Crystal record: TaTi3O8 (Cmmm)

TaTi3O8 was modelled from TaNb3O8 (Cmmm; itself made from NbO2 by substitution) by replacing Nb by Ti.

Method
Structure relaxed by PBE in the program VASP. Relaxed separately: the machine-learned potential PET-OMat-S.

Computing times, on virtual CPUs of a shared server
Method | k-points | One run
PBE (VASP) | 7×7×6 | 4.1 min on 6 CPUs
PET-OMat-S | n/a | under 1 s on 1 CPU
One run is the wall time to compute the 12-atom cell from scratch, at fixed geometry with those k-points, plus any analysis of its bands, orbitals and charges, which differs between methods.

The density of states is a broadened average over interpolated bands, and can be 20% or more from the value at the Fermi level itself. The orbitals' densities at the program's own Fermi level add up to more than the PBE density of states. Two such values in three are over 10% too low, and some by half. PBE often misses the gap of magnetic compounds like this one. The spins were started parallel, and another order may lie lower. A review of the runs doubts the density of states, as the average over energy may be centred away from the program's own Fermi level. A review of the runs doubts the spin moment per atom from PBE (VASP), as the smearing may have much effect on the result.

Structure
The crystal is orthorhombic (Cmmm). Its primitive cell in fractional coordinates:
a, b, c = 4.704, 4.704, 6.012 Å; α, β, γ = 90°, 90°, 89.48°
O 0.3042 0.6958 0
O 0.8031 0.8031 0.25
O 0.6958 0.3042 0
O 0.1969 0.1969 0.25
O 0.3045 0.6955 0.5
O 0.8031 0.8031 0.75
O 0.6955 0.3045 0.5
O 0.1969 0.1969 0.75
Ti 0.5 0.5 0.2563
Ti 0.5 0.5 0.7437
Ti 0 0 0.5
Ta 0 0 0

Properties
Property | PBE | PET-OMat-S
Formation energy (eV/atom) | −2.977 | n/a
Spin moment per atom (μB) | 0.07 | n/a
Volume per atom (Å³) | 11.08 | 11.08
Bulk modulus (GPa) | n/a | 213
Density of states within 0.4 eV of E_F (states/eV per atom) | 0.36 | n/a

It has no band gap in PBE, and the states at the Fermi level are mainly Ti d.

Stability
At 0 K, PET-OMat-S finds no imaginary vibration in a supercell of 48 atoms.